Trigonal Tl2PbCl3I3 from first principles

This crystal was built from Tl2SnCl3I3 (R3m; itself made from Tl2TeCl6 by substitution) by replacing Sn by Pb.

The geometry is from rev-vdW-DF2 (VASP, 500 eV cutoff) under symmetry constraints.

Computing times, on virtual CPUs of a shared server
Method | k-points | One run
rev-vdW-DF2 (VASP) | 4×4×4 | 2.7 min on 2 CPUs
r2SCAN+rVV10 (VASP) | 4×4×4 | 6.8 min on 2 CPUs
One run is the wall time to compute the 9-atom cell from scratch, at fixed geometry with those k-points, plus any analysis of its bands, orbitals and charges, which differs between methods.

A machine-learned potential finds that this structure, once disturbed, distorts and gains at least 145 meV per atom. The formation energy's elemental references include the I2 molecule.

Formation energy (eV/atom): rev-vdW-DF2 gives −0.799
Volume per atom (Å³): rev-vdW-DF2 gives 36.18

It has no band gap in rev-vdW-DF2.

Trigonal, R3m (No. 160, hexagonal axes), with a = 7.864 Å, c = 18.242 Å
Cl 9b (0.5124, 0.0248, 0.2410)
Pb 3a (0, 0, 0.9923)
I 9b (0.1767, 0.3533, 0.0853)
Tl 3a (0, 0, 0.2567), 3a (0, 0, 0.7721)

Pb has 3 Cl at 2.61 and 3 I at 2.94 Å.